Relaxed structures: Ag

In pure Ag, one Ag atom in 48 (site 1 of 2) was replaced by Mg or Bi. All runs used one cell of 48 atoms, in which the atoms and the lattice relaxed.

Mg substituting for Ag (site 1 of 2) in Ag (P63/mmc), 1 in 48, relaxed in r2SCAN:
{"group": "P-31m", "cell": {"a": 10.049, "c": 9.507}, "sites": [["Ag", "1b", 0, 0, 0.5], ["Ag", "2c", "1/3", "2/3", 0], ["Ag", "2d", "1/3", "2/3", 0.5], ["Ag", "3f", 0, 0.5, 0], ["Ag", "3g", 0, 0.5, 0.5], ["Ag", "6i", 0.1666, 0.3331, 0], ["Ag", "6j", 0.1668, 0.3336, 0.5], ["Ag", "6k", 0, 0.1668, 0.7501], ["Ag", "6k", 0, 0.3327, 0.2501], ["Ag", "12l", 0.1665, 0.5003, 0.75], ["Mg", "1a", 0, 0, 0]]}

Mg substituting for Ag (site 1 of 2) in Ag (P63/mmc), 1 in 48, relaxed in PBEsol:
{"group": "P-31m", "cell": {"a": 9.926, "c": 9.391}, "sites": [["Ag", "1b", 0, 0, 0.5], ["Ag", "2c", "1/3", "2/3", 0], ["Ag", "2d", "1/3", "2/3", 0.5], ["Ag", "3f", 0, 0.5, 0], ["Ag", "3g", 0, 0.5, 0.5], ["Ag", "6i", 0.1668, 0.3336, 0], ["Ag", "6j", 0.1669, 0.3337, 0.5], ["Ag", "6k", 0, 0.167, 0.2502], ["Ag", "6k", 0, 0.3327, 0.7499], ["Ag", "12l", 0.1665, 0.5003, 0.25], ["Mg", "1a", 0, 0, 0]]}

Bi substituting for Ag (site 1 of 2) in Ag (P63/mmc), 1 in 48, relaxed in r2SCAN:
{"group": "P-31m", "cell": {"a": 10.099, "c": 9.544}, "sites": [["Ag", "1b", 0, 0, 0.5], ["Ag", "2c", "1/3", "2/3", 0], ["Ag", "2d", "1/3", "2/3", 0.5], ["Ag", "3f", 0, 0.5, 0], ["Ag", "3g", 0, 0.5, 0.5], ["Ag", "6i", 0.1713, 0.3426, 0], ["Ag", "6j", 0.1676, 0.3353, 0.5], ["Ag", "6k", 0, 0.1717, 0.2571], ["Ag", "6k", 0, 0.3334, 0.7487], ["Ag", "12l", 0.1666, 0.5014, 0.2509], ["Bi", "1a", 0, 0, 0]]}

Bi substituting for Ag (site 1 of 2) in Ag (P63/mmc), 1 in 48, relaxed in PBEsol:
{"group": "P-31m", "cell": {"a": 9.972, "c": 9.428}, "sites": [["Ag", "1b", 0, 0, 0.5], ["Ag", "2c", "1/3", "2/3", 0], ["Ag", "2d", "1/3", "2/3", 0.5], ["Ag", "3f", 0, 0.5, 0], ["Ag", "3g", 0, 0.5, 0.5], ["Ag", "6i", 0.1709, 0.3418, 0], ["Ag", "6j", 0.1677, 0.3353, 0.5], ["Ag", "6k", 0, 0.1715, 0.2566], ["Ag", "6k", 0, 0.3329, 0.749], ["Ag", "12l", 0.1665, 0.5016, 0.2507], ["Bi", "1a", 0, 0, 0]]}
